CoAg2 (P-3m1)

This crystal was derived from CoCu2 (P-3m1; itself made from Cu by substitution) by replacing Cu by Ag.

VASP relaxed the cell in PBEsol, with PBE PAW potentials (Co, Ag), a 500 eV cutoff, Gaussian smearing of 0.1 eV. That geometry also served for TPSS (VASP) and all-electron PBE (FLEUR). A copy was also relaxed with the machine-learned potential SevenNet-0.

Computing times, on virtual CPUs of a shared server
Method | k-points | One run
PBEsol (VASP) | 16×16×6 | not given
PBE (FLEUR) | 16×16×6 | 13 min on 1 CPU
TPSS (VASP) | 16×16×6 | not given
SevenNet-0 | n/a | under 1 s on 1 CPU
One run is the wall time to compute the 3-atom cell from scratch, at fixed geometry with those k-points, plus any analysis of its bands, orbitals and charges, which differs between methods.

A machine-learned potential finds that this structure, once disturbed, distorts and gains at least 21 meV per atom. The density of states is a broadened average over interpolated bands, and can be 20% or more from the value at the Fermi level itself. The Fermi velocity is from interpolated bands, which at times puts it 10 to 20% too low. Bulk CoAg2 was computed with parallel spins. At its relaxed geometry under PBEsol, the lower of two antiparallel starts ends about 15 meV per magnetic atom lower, so the moment, gap and stability given are not the ground state's.

The crystal is trigonal (P-3m1). Its primitive cell in POSCAR format:
CoAg2
1.0
2.7357 0 0
-1.3679 2.3692 0
0 0 6.8001
Co Ag
1 2
Direct
0 0 0
0.3333 0.6667 0.6795
0.6667 0.3333 0.3205

Property | PBEsol | SevenNet-0 | TPSS | PBE
Formation energy (eV/atom) | 0.334 | 0.318 | n/a | n/a
Spin moment per atom (μB) | 0.55 | n/a | 0.57 | 0.55
Volume per atom (Å³) | 14.69 | 15.52 | n/a | n/a
Bulk modulus (GPa) | n/a | 104 | n/a | n/a
Density of states at E_F (states/eV per atom) | 0.91 | n/a | 0.71 | 0.82
Mean Fermi velocity (10⁵ m/s) | 3.7 | n/a | 4.5 | 4.0

It has no band gap in PBEsol, and the states at the Fermi level are mainly Co d. The force field EAM disagrees on the bulk modulus, giving 132 GPa.

At 0 K, SevenNet-0 finds it unstable, with imaginary vibration in a supercell of 12 atoms (down to 94i cm⁻¹). In PBEsol it is unstable against its elements.